Relaxed structures: TlCdRhI6

In TlCdRhI6, every Cd atom was replaced by Mg, Ca, Zn or Hg. Each began in the structure of TlCdRhI6, and the atoms and the lattice relaxed within its symmetry.

TlCdRhI6 (P312), relaxed in WC (GPAW):
{"group": "P312", "cell": {"a": 7.3, "c": 7.302}, "sites": [["Cd", "1f", "2/3", "1/3", 0.5], ["I", "6l", 0.3046, 0.0173, 0.7162], ["Rh", "1b", 0, 0, 0.5], ["Tl", "1c", "1/3", "2/3", 0]]}

TlCdRhI6 (P312), relaxed in r2SCAN-L (VASP):
{"group": "P312", "cell": {"a": 7.412, "c": 7.512}, "sites": [["Cd", "1f", "2/3", "1/3", 0.5], ["I", "6l", 0.304, 0.0177, 0.7123], ["Rh", "1b", 0, 0, 0.5], ["Tl", "1c", "1/3", "2/3", 0]]}

TlCdRhI6 (P312), relaxed in r2SCAN+D3(BJ)-ATM+SOC (our DFT code):
{"group": "P312", "cell": {"a": 7.367, "c": 7.319}, "sites": [["Cd", "1f", "2/3", "1/3", 0.5], ["I", "6l", 0.3044, 0.0176, 0.7171], ["Rh", "1b", 0, 0, 0.5], ["Tl", "1c", "1/3", "2/3", 0]]}

TlCdRhI6 (P312), relaxed in revPBE0 (our DFT code):
{"group": "P312", "cell": {"a": 7.474, "c": 7.895}, "sites": [["Cd", "1f", "2/3", "1/3", 0.5], ["I", "6l", 0.301, 0.0179, 0.6996], ["Rh", "1b", 0, 0, 0.5], ["Tl", "1c", "1/3", "2/3", 0]]}

TlMgRhI6 (P312), relaxed in PBEsol (our DFT code):
{"group": "P312", "cell": {"a": 7.181, "c": 7.386}, "sites": [["I", "6l", 0.3107, 0.0221, 0.7118], ["Mg", "1f", "2/3", "1/3", 0.5], ["Rh", "1b", 0, 0, 0.5], ["Tl", "1c", "1/3", "2/3", 0]]}

TlMgRhI6 (P312), relaxed in r2SCAN (our DFT code):
{"group": "P312", "cell": {"a": 7.278, "c": 7.595}, "sites": [["I", "6l", 0.312, 0.0225, 0.7078], ["Mg", "1f", "2/3", "1/3", 0.5], ["Rh", "1b", 0, 0, 0.5], ["Tl", "1c", "1/3", "2/3", 0]]}

TlMgRhI6 (P312), relaxed in r2SCAN-L (VASP):
{"group": "P312", "cell": {"a": 7.263, "c": 7.618}, "sites": [["I", "6l", 0.3144, 0.024, 0.7077], ["Mg", "1f", "2/3", "1/3", 0.5], ["Rh", "1b", 0, 0, 0.5], ["Tl", "1c", "1/3", "2/3", 0]]}

TlMgRhI6 (P312), relaxed in r2SCAN+D3(BJ)-ATM+SOC (our DFT code):
{"group": "P312", "cell": {"a": 7.251, "c": 7.393}, "sites": [["I", "6l", 0.3128, 0.0232, 0.7137], ["Mg", "1f", "2/3", "1/3", 0.5], ["Rh", "1b", 0, 0, 0.5], ["Tl", "1c", "1/3", "2/3", 0]]}

TlMgRhI6 (P312), relaxed in revPBE0 (our DFT code):
{"group": "P312", "cell": {"a": 7.344, "c": 7.969}, "sites": [["I", "6l", 0.3095, 0.0225, 0.6966], ["Mg", "1f", "2/3", "1/3", 0.5], ["Rh", "1b", 0, 0, 0.5], ["Tl", "1c", "1/3", "2/3", 0]]}

TlCaRhI6 (P312), relaxed in PBEsol (our DFT code):
{"group": "P312", "cell": {"a": 7.49, "c": 7.181}, "sites": [["Ca", "1f", "2/3", "1/3", 0.5], ["I", "6l", 0.292, 0.0103, 0.7208], ["Rh", "1b", 0, 0, 0.5], ["Tl", "1c", "1/3", "2/3", 0]]}

TlCaRhI6 (P312), relaxed in r2SCAN (our DFT code):
{"group": "P312", "cell": {"a": 7.6, "c": 7.399}, "sites": [["Ca", "1f", "2/3", "1/3", 0.5], ["I", "6l", 0.2928, 0.0105, 0.7166], ["Rh", "1b", 0, 0, 0.5], ["Tl", "1c", "1/3", "2/3", 0]]}

TlCaRhI6 (P312), relaxed in r2SCAN-L (VASP):
{"group": "P312", "cell": {"a": 7.588, "c": 7.412}, "sites": [["Ca", "1f", "2/3", "1/3", 0.5], ["I", "6l", 0.2948, 0.0119, 0.7171], ["Rh", "1b", 0, 0, 0.5], ["Tl", "1c", "1/3", "2/3", 0]]}

TlCaRhI6 (P312), relaxed in r2SCAN+D3(BJ)-ATM+SOC (our DFT code):
{"group": "P312", "cell": {"a": 7.558, "c": 7.228}, "sites": [["Ca", "1f", "2/3", "1/3", 0.5], ["I", "6l", 0.2938, 0.0104, 0.722], ["Rh", "1b", 0, 0, 0.5], ["Tl", "1c", "1/3", "2/3", 0]]}

TlCaRhI6 (P312), relaxed in revPBE0 (our DFT code):
{"group": "P312", "cell": {"a": 7.707, "c": 7.767}, "sites": [["Ca", "1f", "2/3", "1/3", 0.5], ["I", "6l", 0.2896, 0.0113, 0.7046], ["Rh", "1b", 0, 0, 0.5], ["Tl", "1c", "1/3", "2/3", 0]]}

TlZnRhI6 (P312), relaxed in PBEsol (our DFT code):
{"group": "P312", "cell": {"a": 7.057, "c": 7.447}, "sites": [["I", "6l", 0.3186, 0.0264, 0.7076], ["Rh", "1b", 0, 0, 0.5], ["Tl", "1c", "1/3", "2/3", 0], ["Zn", "1f", "2/3", "1/3", 0.5]]}

TlZnRhI6 (P312), relaxed in r2SCAN (our DFT code):
{"group": "P312", "cell": {"a": 7.168, "c": 7.644}, "sites": [["I", "6l", 0.3187, 0.0262, 0.7043], ["Rh", "1b", 0, 0, 0.5], ["Tl", "1c", "1/3", "2/3", 0], ["Zn", "1f", "2/3", "1/3", 0.5]]}

TlZnRhI6 (P312), relaxed in r2SCAN-L (VASP):
{"group": "P312", "cell": {"a": 7.176, "c": 7.648}, "sites": [["I", "6l", 0.3194, 0.0266, 0.7051], ["Rh", "1b", 0, 0, 0.5], ["Tl", "1c", "1/3", "2/3", 0], ["Zn", "1f", "2/3", "1/3", 0.5]]}

TlZnRhI6 (P312), relaxed in r2SCAN+D3(BJ)-ATM+SOC (our DFT code):
{"group": "P312", "cell": {"a": 7.146, "c": 7.435}, "sites": [["I", "6l", 0.3193, 0.0269, 0.7102], ["Rh", "1b", 0, 0, 0.5], ["Tl", "1c", "1/3", "2/3", 0], ["Zn", "1f", "2/3", "1/3", 0.5]]}

TlZnRhI6 (P312), relaxed in revPBE0 (our DFT code):
{"group": "P312", "cell": {"a": 7.242, "c": 8.004}, "sites": [["I", "6l", 0.3154, 0.0259, 0.694], ["Rh", "1b", 0, 0, 0.5], ["Tl", "1c", "1/3", "2/3", 0], ["Zn", "1f", "2/3", "1/3", 0.5]]}

TlHgRhI6 (P312), relaxed in PBEsol (our DFT code):
{"group": "P312", "cell": {"a": 7.349, "c": 7.227}, "sites": [["Hg", "1f", "2/3", "1/3", 0.5], ["I", "6l", 0.2989, 0.0147, 0.7172], ["Rh", "1b", 0, 0, 0.5], ["Tl", "1c", "1/3", "2/3", 0]]}

TlHgRhI6 (P312), relaxed in r2SCAN (our DFT code):
{"group": "P312", "cell": {"a": 7.448, "c": 7.466}, "sites": [["Hg", "1f", "2/3", "1/3", 0.5], ["I", "6l", 0.2995, 0.0144, 0.7127], ["Rh", "1b", 0, 0, 0.5], ["Tl", "1c", "1/3", "2/3", 0]]}

TlHgRhI6 (P312), relaxed in WC (GPAW):
{"group": "P312", "cell": {"a": 7.372, "c": 7.228}, "sites": [["Hg", "1f", "2/3", "1/3", 0.5], ["I", "6l", 0.2996, 0.0141, 0.7186], ["Rh", "1b", 0, 0, 0.5], ["Tl", "1c", "1/3", "2/3", 0]]}

TlHgRhI6 (P312), relaxed in r2SCAN-L (VASP):
{"group": "P312", "cell": {"a": 7.487, "c": 7.455}, "sites": [["Hg", "1f", "2/3", "1/3", 0.5], ["I", "6l", 0.2986, 0.014, 0.7141], ["Rh", "1b", 0, 0, 0.5], ["Tl", "1c", "1/3", "2/3", 0]]}

TlHgRhI6 (P312), relaxed in r2SCAN+D3(BJ)-ATM+SOC (our DFT code):
{"group": "P312", "cell": {"a": 7.414, "c": 7.274}, "sites": [["Hg", "1f", "2/3", "1/3", 0.5], ["I", "6l", 0.3007, 0.0148, 0.7183], ["Rh", "1b", 0, 0, 0.5], ["Tl", "1c", "1/3", "2/3", 0]]}

TlHgRhI6 (P312), relaxed in revPBE0 (our DFT code):
{"group": "P312", "cell": {"a": 7.514, "c": 7.868}, "sites": [["Hg", "1f", "2/3", "1/3", 0.5], ["I", "6l", 0.2979, 0.0162, 0.7005], ["Rh", "1b", 0, 0, 0.5], ["Tl", "1c", "1/3", "2/3", 0]]}

TlZnRhI6 (P312), held on the lattice of TlCdRhI6, relaxed in HSE06 (our DFT code):
{"group": "P312", "cell": {"a": 7.399, "c": 7.655}, "sites": [["I", "6l", 0.3135, 0.0301, 0.6998], ["Rh", "1b", 0, 0, 0.5], ["Tl", "1c", "1/3", "2/3", 0], ["Zn", "1f", "2/3", "1/3", 0.5]]}

TlZnRhI6 (P312), held on the lattice of TlCdRhI6, relaxed in PBEsol (our DFT code):
{"group": "P312", "cell": {"a": 7.293, "c": 7.29}, "sites": [["I", "6l", 0.3158, 0.0312, 0.709], ["Rh", "1b", 0, 0, 0.5], ["Tl", "1c", "1/3", "2/3", 0], ["Zn", "1f", "2/3", "1/3", 0.5]]}

TlZnRhI6 (P312), held on the lattice of TlCdRhI6, relaxed in r2SCAN (our DFT code):
{"group": "P312", "cell": {"a": 7.395, "c": 7.517}, "sites": [["I", "6l", 0.3161, 0.0307, 0.7054], ["Rh", "1b", 0, 0, 0.5], ["Tl", "1c", "1/3", "2/3", 0], ["Zn", "1f", "2/3", "1/3", 0.5]]}

TlZnRhI6 (P312), held on the lattice of TlCdRhI6, relaxed in r2SCAN-L (VASP):
{"group": "P312", "cell": {"a": 7.412, "c": 7.513}, "sites": [["I", "6l", 0.3168, 0.0313, 0.7063], ["Rh", "1b", 0, 0, 0.5], ["Tl", "1c", "1/3", "2/3", 0], ["Zn", "1f", "2/3", "1/3", 0.5]]}

TlZnRhI6 (P312), held on the lattice of TlCdRhI6, relaxed in r2SCAN+D3(BJ)-ATM+SOC (our DFT code):
{"group": "P312", "cell": {"a": 7.367, "c": 7.319}, "sites": [["I", "6l", 0.3168, 0.0308, 0.7111], ["Rh", "1b", 0, 0, 0.5], ["Tl", "1c", "1/3", "2/3", 0], ["Zn", "1f", "2/3", "1/3", 0.5]]}

TlZnRhI6 (P312), held on the lattice of TlCdRhI6, relaxed in revPBE0 (our DFT code):
{"group": "P312", "cell": {"a": 7.476, "c": 7.889}, "sites": [["I", "6l", 0.3126, 0.0305, 0.6946], ["Rh", "1b", 0, 0, 0.5], ["Tl", "1c", "1/3", "2/3", 0], ["Zn", "1f", "2/3", "1/3", 0.5]]}
